Relaxed structures: MgGeNb2O8

One point defect at a time was put into MgGeNb2O8: O vacancy (site 6 of 8); Nb vacancy (site 1 of 2). The perfect cell has 36 atoms. Its lattice was held, and the atoms relaxed.

MgGeNb2O8 (Cm), relaxed in PBEsol:
{"group": "Cm", "cell": {"a": 12.508, "b": 3.813, "c": 6.584, "beta": 107.56}, "sites": [["Ge", "2a", 0.3012, 0.5, 0.1826], ["Mg", "2a", 0.1973, 0, 0.8127], ["Nb", "2a", 0.1027, 0, 0.2232], ["Nb", "2a", 0.3938, 0.5, 0.7674], ["O", "2a", 0.0484, 0, 0.8683], ["O", "2a", 0.1327, 0, 0.5015], ["O", "2a", 0.1448, 0.5, 0.1959], ["O", "2a", 0.2493, 0.5, 0.8812], ["O", "2a", 0.2644, 0, 0.1668], ["O", "2a", 0.358, 0.5, 0.4733], ["O", "2a", 0.3655, 0, 0.7873], ["O", "2a", 0.442, 0.5, 0.1398]]}

A neutral O vacancy (site 6 of 8) in MgGeNb2O8 (Cm), 36-atom cell, relaxed in PBEsol:
35
Lattice="2.006 -3.8133 -6.271 -4.2479 1.9066 -6.2909 6.254 5.7199 0.0199" pbc="T T T"
Nb -1.345 -1.92 -11.359
O -0.992 -0.098 -10.946
O 1.392 3.832 -9.475
O 1.412 0.034 -9.402
Nb 1.204 -0.024 -7.664
Nb 1.138 3.83 -7.724
Ge 4.671 3.915 -7.679
O 0.783 -1.922 -7.556
Ge -1.311 1.907 -7.45
O 0.655 1.929 -7.506
Ge 4.871 -0.023 -7.404
O -0.901 0.075 -7.34
O 5.312 1.811 -7.318
O -0.986 3.794 -7.287
O 3.043 -0.029 -7.091
O -3.228 1.836 -7.111
O 2.871 4.095 -7.065
O -1.323 1.889 -5.56
O 4.799 3.848 -5.609
O 4.874 -0.039 -5.463
O 7.378 1.906 -5.46
O 1.164 -0.063 -5.435
O 1.118 3.799 -5.395
Mg 5.367 1.952 -5.152
Mg -0.811 -0.048 -5.121
Mg -0.819 3.797 -5.059
O 3.214 1.901 -4.962
Nb 2.893 0.004 -4.793
Nb 2.853 3.818 -4.806
O 3.235 5.815 -4.611
O -0.615 -0.095 -3.168
O 2.707 0.066 -2.954
O 2.712 3.724 -2.963
Nb 5.337 5.731 -1.422
O 4.813 3.777 -1.207

A neutral Nb vacancy (site 1 of 2) in MgGeNb2O8 (Cm), 36-atom cell, spin-polarized, relaxed in PBEsol:
35
Lattice="2.006 -3.8133 -6.271 -4.2479 1.9066 -6.2909 6.254 5.7199 0.0199" pbc="T T T"
O -0.839 0.197 -11.38
O 1.42 -0.14 -9.414
O 1.405 3.822 -9.408
O 5.05 3.856 -9.127
Nb 1.149 -0.039 -7.687
Nb 1.168 3.782 -7.665
O 0.587 1.876 -7.623
O -0.991 -0.051 -7.47
Ge -1.404 1.87 -7.511
O 0.587 -1.939 -7.397
Ge 4.828 -0.043 -7.4
O -0.976 3.794 -7.392
O -3.199 1.743 -7.307
Ge 4.861 3.748 -7.303
O 5.245 1.849 -7.231
O 2.977 0.054 -7.125
O 3.016 3.768 -7.136
O -1.147 1.84 -5.706
O 4.899 -0.076 -5.502
O 1.023 0.037 -5.461
O 7.316 2.415 -5.548
O 1.089 3.768 -5.482
O 4.909 3.849 -5.461
Mg -0.86 3.693 -5.07
Mg -0.953 0.044 -4.956
Mg 5.394 1.909 -5.037
O 3.319 1.918 -4.932
O 3.235 5.656 -4.888
Nb 2.769 0.081 -4.848
Nb 2.817 3.874 -4.786
O 2.674 0.006 -3.01
O -0.767 0.165 -3.045
O 2.678 3.797 -2.929
Nb 5.481 5.642 -1.259
O 4.837 3.78 -1.159
